Relaxed structures: PbSn

Biaxial strain was applied to PbSn in the (100) plane. Positive strain is tensile. Indices refer to the conventional cell of the ordered crystal (F222). On the tetragonal axes of the simpler crystal in which Sn and Pb aren't told apart, (100) is of the type {001}. The atoms and the rest of the lattice relaxed, so that the only stress is the imposed one.

PbSn (F222), unstable to distortion according to a learned potential, relaxed in PBEsol (Quantum ESPRESSO):
{"group": "F222", "cell": {"a": 3.205, "b": 8.451, "c": 42.99}, "sites": [["Pb", "4a", 0, 0, 0], ["Pb", "8h", 0.25, 0.25, 0.0531], ["Pb", "8h", 0.25, 0.25, 0.6525], ["Sn", "4c", 0.25, 0.25, 0.25], ["Sn", "8g", 0, 0, 0.203], ["Sn", "8g", 0, 0, 0.3975]]}

PbSn (F222), -1% biaxial strain in the (100) plane, relaxed in PBEsol (Quantum ESPRESSO):
{"group": "F222", "cell": {"a": 3.232, "b": 8.366, "c": 42.561}, "sites": [["Pb", "4d", 0.25, 0.25, 0.75], ["Pb", "8g", 0, 0, 0.1969], ["Pb", "8g", 0, 0, 0.4026], ["Sn", "4a", 0, 0, 0], ["Sn", "8h", 0.25, 0.25, 0.1474], ["Sn", "8h", 0.25, 0.25, 0.5469]]}

PbSn (F222), -0.5% biaxial strain in the (100) plane, relaxed in PBEsol (Quantum ESPRESSO):
{"group": "F222", "cell": {"a": 3.216, "b": 8.408, "c": 42.776}, "sites": [["Pb", "4a", 0, 0, 0], ["Pb", "8h", 0.25, 0.25, 0.0531], ["Pb", "8h", 0.25, 0.25, 0.6525], ["Sn", "4c", 0.25, 0.25, 0.25], ["Sn", "8g", 0, 0, 0.203], ["Sn", "8g", 0, 0, 0.3975]]}

PbSn (F222), +0.5% biaxial strain in the (100) plane, relaxed in PBEsol (Quantum ESPRESSO):
{"group": "F222", "cell": {"a": 3.197, "b": 8.493, "c": 43.206}, "sites": [["Pb", "4b", 0, 0, 0.5], ["Pb", "8h", 0.25, 0.25, 0.1525], ["Pb", "8h", 0.25, 0.25, 0.5532], ["Sn", "4d", 0.25, 0.25, 0.75], ["Sn", "8g", 0, 0, 0.1026], ["Sn", "8g", 0, 0, 0.2969]]}

PbSn (F222), +1% biaxial strain in the (100) plane, relaxed in PBEsol (Quantum ESPRESSO):
{"group": "F222", "cell": {"a": 3.189, "b": 8.535, "c": 43.421}, "sites": [["Pb", "4a", 0, 0, 0], ["Pb", "8h", 0.25, 0.25, 0.0533], ["Pb", "8h", 0.25, 0.25, 0.6526], ["Sn", "4c", 0.25, 0.25, 0.25], ["Sn", "8g", 0, 0, 0.2031], ["Sn", "8g", 0, 0, 0.3974]]}

PbSn (F222), +1% biaxial strain in the (100) plane, other dimensions held, relaxed in PBEsol (Quantum ESPRESSO):
{"group": "F222", "cell": {"a": 3.205, "b": 8.535, "c": 43.421}, "sites": [["Pb", "4d", 0.25, 0.25, 0.75], ["Pb", "8g", 0, 0, 0.1967], ["Pb", "8g", 0, 0, 0.4026], ["Sn", "4a", 0, 0, 0], ["Sn", "8h", 0.25, 0.25, 0.1474], ["Sn", "8h", 0.25, 0.25, 0.5469]]}
